Crystal record: Au2AsPSe8 (P-4)

This crystal was modelled from AuAsO4 (I-4) by replacing 50% of the As by P in an ordered pattern, then replacing O by Se.

Method
VASP relaxed the cell in PBEsol, with PBE PAW potentials (P, As, Se, Au), a 520 eV cutoff, Gaussian smearing of 0.02 eV. A copy was also relaxed with the machine-learned potential MACE-MPA-0 and TM (VASP).

Computing times, on virtual CPUs of a shared Intel Xeon server
Method | k-points | One run
PBEsol (VASP) | 5×3×3 | not given
r2SCAN (GPAW) | 5×3×3 | 12 min on 4 CPUs
TM (VASP) | 5×3×3 | not given
HSE06 (VASP) | 4×3×3 | not given
MACE-MPA-0 | n/a | under 1 s on 1 CPU
One run is the wall time to compute the 12-atom cell from scratch, at fixed geometry with those k-points, plus any analysis of its bands, orbitals and charges, which differs between methods. Semilocal runs correct the energies, forces and stresses of HSE06 (VASP) for a coarse k-mesh, and a single run's time leaves them out.

A machine-learned potential finds that this structure, once disturbed, distorts and gains at least 15 meV per atom. The formation energy's elemental references include orthorhombic P. TM is Tao and Mo's meta-GGA, which comes from an expansion of the density matrix. TM typically makes a semiconductor's gap 1.0 eV too narrow.

Structure
The crystal is tetragonal, P-4 (No. 81), with a = 7.275 Å, c = 5.399 Å. Its sites are Se 4h (0.301, 0.662, 0.212), 4h (0.153, 0.191, 0.269); P 1a (0, 0, 0); As 1d (1/2, 1/2, 1/2); Au 2g (0, 1/2, 0.241). As has 4 Se at 2.43 Å; P has 4 Se at 2.30 Å; Au has 4 Se at 2.49 to 2.51 Å.

Properties
Band gap (eV): PBEsol gives 0.00, TM gives 0.23
Formation energy (eV/atom): PBEsol gives 0.052, MACE-MPA-0 gives 0.041, TM gives 0.068
Volume per atom (Å³): PBEsol gives 23.82, MACE-MPA-0 gives 27.59, TM gives 23.98

It has no band gap in PBEsol.

Stability
At 0 K, MACE-MPA-0 finds it unstable, with imaginary vibration at the zone centre (down to 33i cm⁻¹). In PBEsol it is unstable against its elements.